Tetragonal VSbO3 from first principles

VSbO3 was derived from CoAsO3 (P4mm; itself made from BiCoO3 by substitution) by replacing As by Sb, then replacing Co by V.

Structure relaxed by rev-vdW-DF2 in the program VASP.

Computing times, on virtual CPUs of a shared server
Method | k-points | One run
rev-vdW-DF2 (VASP) | 7×7×7 | 2.1 min on 4 CPUs
One run is the wall time to compute the 10-atom cell from scratch, at fixed geometry with those k-points, plus any analysis of its bands, orbitals and charges, which differs between methods.

The cell's proportions changed by 37% as it relaxed. A machine-learned potential finds that this structure, once disturbed, distorts and gains at least 122 meV per atom. The density of states is a broadened average over interpolated bands, and can be 20% or more from the value at the Fermi level itself. rev-vdW-DF2 often misses the gap of magnetic compounds like this one. Bulk VSbO3 was computed with one antiparallel order, which can lower its symmetry. At its relaxed geometry under rev-vdW-DF2, the parallel order ends about 75 meV per magnetic atom lower, so the moment, gap and stability given are not the ground state's.

The crystal is tetragonal (P4mm). Its 10-atom cell in POSCAR format:
VSbO3
1.0
0 -5.6515 0
-5.6515 0 0
-2.8257 -2.8257 -3.792
O V Sb
6 2 2
Direct
0.1029 0.1029 0.2942
0.5847 0.0847 0.8307
0.1029 0.6029 0.2942
0.6029 0.6029 0.2942
0.0847 0.5847 0.8306
0.6029 0.1029 0.2942
0.8248 0.3248 0.3505
0.3248 0.8248 0.3505
0.999 0.999 0.0021
0.499 0.499 0.0021

Method | Formation energy (eV/atom) | Volume per atom (Å³) | Density of states within 0.4 eV of E_F (states/eV per atom)
rev-vdW-DF2 | −1.793 | 12.11 | 0.55

It has no band gap in rev-vdW-DF2, and the states at the Fermi level are mainly V d.